Relaxed structures: GaAl2As3

The amount of S in GaAl2As3 was varied, by putting it in place of one As atom (next to 2 Al and 2 Ga) in cells of 30 and 12 atoms. In each cell the atoms and the lattice relaxed.

S substituting for As (next to 2 Al and 2 Ga) in GaAl2As3 (I-4m2), 6.67% S, relaxed in PBE (VASP):
30
Lattice="-4.0843 -8.0851 0 8.1527 -4.0345 0 -2.0342 6.0598 8.6005" pbc="T T T"
Ga -4.077 -8.086 0.003
Ga -0.011 -4.04 0.003
Ga 4.075 -4.038 0.021
As 2.029 -4.093 1.44
As 6.12 -3.983 1.44
As -2.051 -8.102 1.462
S 2.033 -8.08 1.494
As -2.036 -4.024 1.462
Al -2.044 -6.063 2.875
Al 2.036 -6.114 2.876
Al 2.035 -2.06 2.875
Al -2.039 -1.981 2.875
Al 6.114 -1.962 2.876
As -0.001 -6.09 4.288
As 4.07 -6.069 4.288
As -0.002 -2.02 4.291
As 4.079 -2.006 4.288
As -0.002 2.049 4.288
Al 0.008 -4.049 5.712
Al 4.075 -4.038 5.728
Al -0.011 0.008 5.712
Al -4.074 -4.034 5.754
Al 4.071 -0.007 5.754
As -2.018 -4.063 7.15
As 2.032 -4.045 7.147
As -2.035 0.004 7.147
As 2.014 0.022 7.15
As -2.036 4.039 7.157
Ga -2.099 -2.031 8.576
Ga 2.096 -2.01 8.576

S substituting for As (next to 2 Al and 2 Ga) in GaAl2As3 (I-4m2), 16.7% S, relaxed in PBE (VASP):
12
Lattice="-4.1104 3.9935 0 -4.1276 -4.0109 0 2.0638 2.0055 8.5709" pbc="T T T"
Ga -4.07 0.011 0.011
Ga -0.049 -0.02 0.011
As -2.059 -0.004 1.445
S -6.178 -0.013 1.494
Al -6.171 1.944 2.864
Al -2.059 2.041 2.864
As -4.123 -2.01 4.25
As -4.115 1.992 4.247
Al -4.098 -0.012 5.717
Al -0.021 0.003 5.717
As -2.059 -0.004 7.141
As -2.051 3.998 7.092
